Relaxed structures: ScMnFe2C

In ScMnFe2C, one C atom in 8 was replaced by B, Si or P. All runs used one cell of 40 atoms, in which the atoms and the lattice relaxed.

ScMnFe2C (P4/mmm), spin-polarized, relaxed in PBEsol:
{"group": "P4/mmm", "cell": {"a": 3.806, "c": 3.796}, "sites": [["C", "1d", 0.5, 0.5, 0.5], ["Fe", "2e", 0, 0.5, 0.5], ["Mn", "1c", 0.5, 0.5, 0], ["Sc", "1a", 0, 0, 0]]}

B substituting for C in ScMnFe2C (P4/mmm), 1 in 8, spin-polarized, relaxed in PBEsol:
{"group": "I4/mmm", "cell": {"a": 7.634, "c": 15.202}, "sites": [["B", "2a", 0, 0, 0], ["C", "2b", 0, 0, 0.5], ["C", "4c", 0, 0.5, 0], ["C", "4d", 0, 0.5, 0.25], ["C", "4e", 0, 0, 0.252], ["Fe", "8i", 0, 0.2551, 0], ["Fe", "8j", 0, 0.2495, 0.5], ["Fe", "16n", 0, 0.2502, 0.2508], ["Mn", "4e", 0, 0, 0.1292], ["Mn", "4e", 0, 0, 0.3759], ["Mn", "8g", 0, 0.5, 0.1252], ["Sc", "16m", 0.2484, 0.2484, 0.1238]]}

Si substituting for C in ScMnFe2C (P4/mmm), 1 in 8, spin-polarized, relaxed in PBEsol:
{"group": "I4mm", "cell": {"a": 7.712, "c": 15.374}, "sites": [["C", "2a", 0, 0, 0.1336], ["C", "2a", 0, 0, 0.375], ["C", "2a", 0, 0, 0.6164], ["C", "4b", 0, 0.5, 0.125], ["C", "4b", 0, 0.5, 0.375], ["Fe", "8d", 0, 0.2485, 0.375], ["Fe", "8d", 0, 0.2508, 0.6226], ["Fe", "8d", 0, 0.2508, 0.1274], ["Fe", "8d", 0, 0.2699, 0.875], ["Mn", "2a", 0, 0, 0.0156], ["Mn", "2a", 0, 0, 0.2539], ["Mn", "2a", 0, 0, 0.4961], ["Mn", "2a", 0, 0, 0.7344], ["Mn", "4b", 0, 0.5, 0.0008], ["Mn", "4b", 0, 0.5, 0.2492], ["Sc", "8c", 0.2473, 0.2473, 0.999], ["Sc", "8c", 0.2474, 0.2474, 0.751], ["Si", "2a", 0, 0, 0.875]]}

P substituting for C in ScMnFe2C (P4/mmm), 1 in 8, spin-polarized, relaxed in PBEsol:
{"group": "I4/mmm", "cell": {"a": 7.687, "c": 15.348}, "sites": [["C", "2b", 0, 0, 0.5], ["C", "4c", 0, 0.5, 0], ["C", "4d", 0, 0.5, 0.25], ["C", "4e", 0, 0, 0.2571], ["Fe", "8i", 0, 0.2661, 0], ["Fe", "8j", 0, 0.249, 0.5], ["Fe", "16n", 0, 0.2505, 0.2516], ["Mn", "4e", 0, 0, 0.1374], ["Mn", "4e", 0, 0, 0.3781], ["Mn", "8g", 0, 0.5, 0.1255], ["P", "2a", 0, 0, 0], ["Sc", "16m", 0.2491, 0.2491, 0.1251]]}
